Computed properties of SnTaMoS6 (P3m1)

The starting structure is that of SnS2 (P-3m1), with 1/3 of the Sn replaced by Ta and 1/3 of the Sn replaced by Mo in one ordered arrangement.

Method
r2SCAN+rVV10: meta-GGA DFT (VASP), gave the structure
HSE06: hybrid DFT (VASP), at the r2SCAN+rVV10 geometry
M06-SX: hybrid DFT (VASP), at the r2SCAN+rVV10 geometry

Computing times, on virtual CPUs of a shared AMD EPYC server
Method | k-points | One run
r2SCAN+rVV10 (VASP) | 10×10×2 | not given
r2SCAN (VASP) | 10×10×2 | not given
MS-B86bl (VASP) | 10×10×2 | not given
HSE06 (VASP) | 10×10×2 | not given
M06-SX (VASP) | 10×10×2 | not given
PBEsol+DMFT (w2dynamics) | 12×12×2 | 11 min on 8 CPUs
One run is the wall time to compute the 9-atom cell from scratch, at fixed geometry with those k-points, plus any analysis of its bands, orbitals and charges, which differs between methods. HSE06 (VASP) takes its exact exchange from every second k-point along each axis. M06-SX (VASP) takes its exact exchange from every second k-point along each axis. DMFT's k-points and times are for primitive cells, which can have fewer atoms, and one run covers its bands and all the iterations of its loop.

A machine-learned potential finds that this structure, once disturbed, distorts and gains at least 43 meV per atom. The formation energy's elemental references include the S8 molecule. HSE06 tends to make a metal's bands too wide and its moments too large, so a GGA is often nearer to measurement. M06-SX tends to make a metal's bands too wide and its moments too large, so a GGA is often nearer to measurement. M06-SX is a screened hybrid meta-GGA of the Minnesota family, meant for both molecules and solids. The density of states is a broadened average over interpolated bands, and can be 20% or more from the value at the Fermi level itself.

Structure
The crystal is trigonal (P3m1). Its primitive cell in fractional coordinates:
a, b, c = 3.436, 3.436, 17.683 Å; α, β, γ = 90°, 90°, 120°
S 0.3333 0.6667 0.0894
S 0.6667 0.3333 0.2542
S 0.3333 0.6667 0.4174
S 0.6667 0.3333 0.5778
S 0.3333 0.6667 0.7464
S 0.6667 0.3333 0.9148
Mo 0 0 0.3357
Sn 0 0 0.0022
Ta 0 0 0.6621

Properties
Formation energy (eV/atom): r2SCAN+rVV10 gives −0.798
Volume per atom (Å³): r2SCAN+rVV10 gives 20.09
Density of states at E_F (states/eV per atom): r2SCAN+rVV10 gives 0.33, HSE06 gives 0.21, M06-SX gives 0.18

It has no band gap in r2SCAN+rVV10, and the states at the Fermi level are mainly Ta d, Mo d and S p. It has none in HSE06 or M06-SX either. Local-orbital LDA in the program SIESTA disagrees on the volume per atom, giving 18.58 Å³. Dynamical mean-field theory (PBEsol+DMFT in w2dynamics; U = 3.2 eV and J = 0.53 eV on Mo d; a static U of 3 eV on S p) describes the paramagnet at 600 K. Such results depend on U and J, and some true Mott insulators stay metals. The paramagnet is a Fermi liquid. It has a mass enhancement of 1.1 and no large unscreened d moment.